Relaxed structures: SnSi7C8

Biaxial strain was applied to SnSi7C8 in the (0001) plane. Positive strain is tensile. Indices refer to the conventional cell of the ordered crystal (R3m). The atoms and the rest of the lattice relaxed, so that the only stress is the imposed one.

SnSi7C8 (R3m), relaxed in PBE (VASP):
{"group": "R3m", "cell": {"a": 3.157, "c": 62.216}, "sites": [["C", "3a", 0, 0, 0.0329], ["C", "3a", 0, 0, 0.1545], ["C", "3a", 0, 0, 0.2855], ["C", "3a", 0, 0, 0.4472], ["C", "3a", 0, 0, 0.5283], ["C", "3a", 0, 0, 0.6589], ["C", "3a", 0, 0, 0.74], ["C", "3a", 0, 0, 0.9013], ["Si", "3a", 0, 0, 0.0023], ["Si", "3a", 0, 0, 0.1239], ["Si", "3a", 0, 0, 0.4167], ["Si", "3a", 0, 0, 0.4978], ["Si", "3a", 0, 0, 0.6284], ["Si", "3a", 0, 0, 0.7096], ["Si", "3a", 0, 0, 0.8716], ["Sn", "3a", 0, 0, 0.2499]]}

SnSi7C8 (R3m), +1% biaxial strain in the (0001) plane, relaxed in PBE (VASP):
{"group": "R3m", "cell": {"a": 3.188, "c": 62.082}, "sites": [["C", "3a", 0, 0, 0.0985], ["C", "3a", 0, 0, 0.2599], ["C", "3a", 0, 0, 0.3411], ["C", "3a", 0, 0, 0.4716], ["C", "3a", 0, 0, 0.5528], ["C", "3a", 0, 0, 0.7145], ["C", "3a", 0, 0, 0.8454], ["C", "3a", 0, 0, 0.9671], ["Si", "3a", 0, 0, 0.1284], ["Si", "3a", 0, 0, 0.2905], ["Si", "3a", 0, 0, 0.3717], ["Si", "3a", 0, 0, 0.5022], ["Si", "3a", 0, 0, 0.5833], ["Si", "3a", 0, 0, 0.8761], ["Si", "3a", 0, 0, 0.9977], ["Sn", "3a", 0, 0, 0.7502]]}

SnSi7C8 (R3m), +2% biaxial strain in the (0001) plane, relaxed in PBE (VASP):
{"group": "R3m", "cell": {"a": 3.22, "c": 61.955}, "sites": [["C", "3a", 0, 0, 0.033], ["C", "3a", 0, 0, 0.1547], ["C", "3a", 0, 0, 0.2855], ["C", "3a", 0, 0, 0.4473], ["C", "3a", 0, 0, 0.5285], ["C", "3a", 0, 0, 0.6589], ["C", "3a", 0, 0, 0.7401], ["C", "3a", 0, 0, 0.9016], ["Si", "3a", 0, 0, 0.0022], ["Si", "3a", 0, 0, 0.1239], ["Si", "3a", 0, 0, 0.4166], ["Si", "3a", 0, 0, 0.4978], ["Si", "3a", 0, 0, 0.6282], ["Si", "3a", 0, 0, 0.7094], ["Si", "3a", 0, 0, 0.8717], ["Sn", "3a", 0, 0, 0.2496]]}

SnSi7C8 (R3m), +3% biaxial strain in the (0001) plane, relaxed in PBE (VASP):
{"group": "R3m", "cell": {"a": 3.251, "c": 61.833}, "sites": [["C", "3a", 0, 0, 0.033], ["C", "3a", 0, 0, 0.1547], ["C", "3a", 0, 0, 0.2855], ["C", "3a", 0, 0, 0.4473], ["C", "3a", 0, 0, 0.5286], ["C", "3a", 0, 0, 0.6589], ["C", "3a", 0, 0, 0.7401], ["C", "3a", 0, 0, 0.9017], ["Si", "3a", 0, 0, 0.0021], ["Si", "3a", 0, 0, 0.1239], ["Si", "3a", 0, 0, 0.4166], ["Si", "3a", 0, 0, 0.4978], ["Si", "3a", 0, 0, 0.6281], ["Si", "3a", 0, 0, 0.7094], ["Si", "3a", 0, 0, 0.8717], ["Sn", "3a", 0, 0, 0.2495]]}

SnSi7C8 (R3m), +3% biaxial strain in the (0001) plane, other dimensions held, relaxed in PBE (VASP):
{"group": "R3m", "cell": {"a": 3.251, "c": 62.216}, "sites": [["C", "3a", 0, 0, 0.033], ["C", "3a", 0, 0, 0.1547], ["C", "3a", 0, 0, 0.2854], ["C", "3a", 0, 0, 0.4473], ["C", "3a", 0, 0, 0.5285], ["C", "3a", 0, 0, 0.6589], ["C", "3a", 0, 0, 0.7401], ["C", "3a", 0, 0, 0.9017], ["Si", "3a", 0, 0, 0.0022], ["Si", "3a", 0, 0, 0.1239], ["Si", "3a", 0, 0, 0.4166], ["Si", "3a", 0, 0, 0.4979], ["Si", "3a", 0, 0, 0.6282], ["Si", "3a", 0, 0, 0.7094], ["Si", "3a", 0, 0, 0.8717], ["Sn", "3a", 0, 0, 0.2495]]}
